Relaxed structures: CuNi2TeO6

In CuNi2TeO6, one Cu atom in 4 was replaced by Li, Al or Bi. All runs used one cell of 40 atoms, in which the atoms and the lattice relaxed.

Li substituting for Cu in CuNi2TeO6 (R3), 1 in 4, spin-polarized, relaxed in r2SCAN (doubtful):
{"group": "R3", "cell": {"a": 10.175, "c": 13.852}, "sites": [["Cu", "9b", 0.0013, 0.5006, 0.9966], ["Li", "3a", 0, 0, 0.9863], ["Ni", "3a", 0, 0, 0.1934], ["Ni", "3a", 0, 0, 0.7097], ["Ni", "9b", 0.0022, 0.5021, 0.7075], ["Ni", "9b", 0.1659, 0.8323, 0.535], ["O", "9b", 0.004, 0.1497, 0.602], ["O", "9b", 0.0109, 0.841, 0.4419], ["O", "9b", 0.0161, 0.3414, 0.4372], ["O", "9b", 0.0174, 0.682, 0.9356], ["O", "9b", 0.0213, 0.1918, 0.9326], ["O", "9b", 0.1571, 0.6711, 0.4416], ["O", "9b", 0.1649, 0.1535, 0.106], ["O", "9b", 0.1716, 0.4883, 0.9308], ["Te", "3a", 0, 0, 0.5095], ["Te", "9b", 0.1656, 0.3342, 0.8412]]}

Li substituting for Cu in CuNi2TeO6 (R3), 1 in 4, spin-polarized, relaxed in PBEsol:
{"group": "R3", "cell": {"a": 10.118, "c": 13.849}, "sites": [["Cu", "9b", 0.0004, 0.4997, 0.9916], ["Li", "3a", 0, 0, 0.9885], ["Ni", "3a", 0, 0, 0.1946], ["Ni", "3a", 0, 0, 0.7063], ["Ni", "9b", 0.0029, 0.5023, 0.7063], ["Ni", "9b", 0.1669, 0.8327, 0.5316], ["O", "9b", 0.0092, 0.655, 0.6023], ["O", "9b", 0.0098, 0.1552, 0.6022], ["O", "9b", 0.0112, 0.834, 0.4413], ["O", "9b", 0.0118, 0.3343, 0.4407], ["O", "9b", 0.0144, 0.192, 0.9346], ["O", "9b", 0.1575, 0.1545, 0.1085], ["O", "9b", 0.1642, 0.6766, 0.4412], ["O", "9b", 0.1748, 0.0195, 0.2673], ["Te", "3a", 0, 0, 0.5072], ["Te", "9b", 0.0001, 0.4991, 0.508]]}

Al substituting for Cu in CuNi2TeO6 (R3), 1 in 4, spin-polarized, relaxed in r2SCAN (doubtful):
{"group": "R3", "cell": {"a": 10.209, "c": 13.793}, "sites": [["Al", "3a", 0, 0, 0.9994], ["Cu", "9b", 0.0017, 0.4998, 0.0053], ["Ni", "3a", 0, 0, 0.2931], ["Ni", "3a", 0, 0, 0.7944], ["Ni", "9b", 0.0018, 0.5006, 0.7994], ["Ni", "9b", 0.1657, 0.8323, 0.6233], ["O", "9b", 0.0016, 0.3234, 0.2225], ["O", "9b", 0.0016, 0.8236, 0.2268], ["O", "9b", 0.0114, 0.8543, 0.8969], ["O", "9b", 0.0202, 0.6831, 0.7346], ["O", "9b", 0.0258, 0.1895, 0.7304], ["O", "9b", 0.1488, 0.0005, 0.4001], ["O", "9b", 0.173, 0.1557, 0.5623], ["O", "9b", 0.1738, 0.0178, 0.061], ["Te", "3a", 0, 0, 0.4931], ["Te", "9b", 0.1659, 0.8318, 0.8239]]}

Al substituting for Cu in CuNi2TeO6 (R3), 1 in 4, spin-polarized, relaxed in PBEsol:
{"group": "R3", "cell": {"a": 10.158, "c": 13.784}, "sites": [["Al", "3a", 0, 0, 0.9976], ["Cu", "9b", 0.0024, 0.4998, 0.0078], ["Ni", "3a", 0, 0, 0.2939], ["Ni", "3a", 0, 0, 0.7969], ["Ni", "9b", 0.0007, 0.5007, 0.2929], ["Ni", "9b", 0.001, 0.5036, 0.8008], ["O", "9b", 0.0017, 0.3459, 0.8898], ["O", "9b", 0.0049, 0.8526, 0.8976], ["O", "9b", 0.0094, 0.8302, 0.2266], ["O", "9b", 0.0188, 0.6808, 0.7329], ["O", "9b", 0.0228, 0.1839, 0.7294], ["O", "9b", 0.1556, 0.0118, 0.3969], ["O", "9b", 0.1688, 0.6777, 0.2261], ["O", "9b", 0.1724, 0.4921, 0.7264], ["Te", "3a", 0, 0, 0.4924], ["Te", "9b", 0.1663, 0.3345, 0.8256]]}

Bi substituting for Cu in CuNi2TeO6 (R3), 1 in 4, spin-polarized, relaxed in r2SCAN:
{"group": "R3", "cell": {"a": 10.392, "c": 14.259}, "sites": [["Bi", "3a", 0, 0, 0.992], ["Cu", "9b", 0.1651, 0.822, 0.2864], ["Ni", "3a", 0, 0, 0.2061], ["Ni", "3a", 0, 0, 0.7116], ["Ni", "9b", 0.0033, 0.5071, 0.1939], ["Ni", "9b", 0.1679, 0.3482, 0.0428], ["O", "9b", 0.0035, 0.8406, 0.4475], ["O", "9b", 0.0059, 0.831, 0.7834], ["O", "9b", 0.0062, 0.6373, 0.6039], ["O", "9b", 0.0091, 0.3388, 0.4448], ["O", "9b", 0.0099, 0.2046, 0.9351], ["O", "9b", 0.0147, 0.152, 0.6033], ["O", "9b", 0.1667, 0.1603, 0.1145], ["O", "9b", 0.1696, 0.487, 0.9345], ["Te", "3a", 0, 0, 0.5125], ["Te", "9b", 0.161, 0.335, 0.8434]]}

Bi substituting for Cu in CuNi2TeO6 (R3), 1 in 4, spin-polarized, relaxed in PBEsol:
{"group": "R3", "cell": {"a": 10.308, "c": 14.12}, "sites": [["Bi", "3a", 0, 0, 0.9898], ["Cu", "9b", 0.1683, 0.8295, 0.2951], ["Ni", "3a", 0, 0, 0.2043], ["Ni", "3a", 0, 0, 0.7096], ["Ni", "9b", 0.0034, 0.5048, 0.1954], ["Ni", "9b", 0.1698, 0.348, 0.0413], ["O", "9b", 0.0029, 0.8408, 0.1135], ["O", "9b", 0.0069, 0.8363, 0.4467], ["O", "9b", 0.008, 0.2096, 0.9379], ["O", "9b", 0.0094, 0.3335, 0.4447], ["O", "9b", 0.0102, 0.6465, 0.6045], ["O", "9b", 0.0153, 0.1539, 0.6048], ["O", "9b", 0.167, 0.669, 0.4515], ["O", "9b", 0.1746, 0.0191, 0.2707], ["Te", "3a", 0, 0, 0.5111], ["Te", "9b", 0.1638, 0.3357, 0.8423]]}

Bi substituting for Cu in CuNi2TeO6 (R3), 1 in 4, spin-polarized, relaxed in r2SCAN+rVV10:
{"group": "R3", "cell": {"a": 10.363, "c": 14.141}, "sites": [["Bi", "3a", 0, 0, 0.991], ["Cu", "9b", 0.1652, 0.8225, 0.2903], ["Ni", "3a", 0, 0, 0.2063], ["Ni", "3a", 0, 0, 0.7111], ["Ni", "9b", 0.0036, 0.5071, 0.194], ["Ni", "9b", 0.1678, 0.3472, 0.043], ["O", "9b", 0.0046, 0.8409, 0.4463], ["O", "9b", 0.005, 0.8301, 0.7823], ["O", "9b", 0.0072, 0.6384, 0.6041], ["O", "9b", 0.0096, 0.2051, 0.9352], ["O", "9b", 0.0098, 0.3392, 0.4436], ["O", "9b", 0.0146, 0.1522, 0.6035], ["O", "9b", 0.1658, 0.1607, 0.1141], ["O", "9b", 0.1698, 0.4872, 0.9349], ["Te", "3a", 0, 0, 0.5118], ["Te", "9b", 0.1614, 0.3352, 0.8429]]}
